Computed properties of Ba2In3Ge (R-3m)

This crystal was built from Ba2Mg3Al (R-3m) by replacing Al by Ge, then replacing Mg by In.

Method
Our DFT code relaxed the cell in PBEsol, with our DFT code's soft PAW datasets, plane waves to 420 eV, Gaussian smearing of 0.1 eV. A copy was also relaxed with the hybrid HSE06 (our DFT code) and the machine-learned potential PET-MAD-S 1.6.

Computing times, on virtual CPUs of a shared AMD EPYC server
Method | k-points | One run
PBEsol (our DFT code) | 8×8×8 | 59 s on 1 CPU
r2SCAN (our DFT code) | 8×8×8 | 46 s on 1 CPU
SCAN+rVV10 (VASP) | 8×8×8 | not given
HSE06 (our DFT code) | 7×7×7 | 55 s on 8 CPUs
PET-MAD-S 1.6 | n/a | under 1 s on 1 CPU
One run is the wall time to compute the 6-atom cell from scratch, at fixed geometry with those k-points, plus any analysis of its bands, orbitals and charges, which differs between methods.

HSE06 tends to make a metal's bands too wide and its moments too large, so a GGA is often nearer to measurement. The density of states is a broadened average over interpolated bands, and can be 20% or more from the value at the Fermi level itself.

Structure
data_Ba2In3Ge
_symmetry_space_group_name_H-M 'R-3m'
_symmetry_Int_Tables_number 166
_cell_length_a 6.117
_cell_length_b 6.117
_cell_length_c 15.633
_cell_angle_alpha 90
_cell_angle_beta 90
_cell_angle_gamma 120
loop_
_atom_site_label
_atom_site_fract_x
_atom_site_fract_y
_atom_site_fract_z
In1 0 0.5 0.5
Ge1 0 0 0
Ba1 0 0 0.3718

Properties
Formation energy (eV/atom): PBEsol gives −0.486, HSE06 gives −0.463, PET-MAD-S 1.6 gives −0.542
Volume per atom (Å³): PBEsol gives 28.14, HSE06 gives 29.48, PET-MAD-S 1.6 gives 29.68
Bulk modulus (GPa): PBEsol gives 42, HSE06 gives 38, PET-MAD-S 1.6 gives 36
Density of states at E_F (states/eV per atom): PBEsol gives 0.45, HSE06 gives 0.38
Shear modulus (GPa): PBEsol gives 27, HSE06 gives 27, PET-MAD-S 1.6 gives 21
Debye temperature from elasticity (K): PBEsol gives 218, HSE06 gives 217, PET-MAD-S 1.6 gives 193

It has no band gap in PBEsol. It has none in HSE06 either.

Stability
At 0 K, PBEsol finds no imaginary vibration at the zone centre, though PET-MAD-S 1.6 finds it unstable, with imaginary vibration at the zone centre (down to 32i cm⁻¹).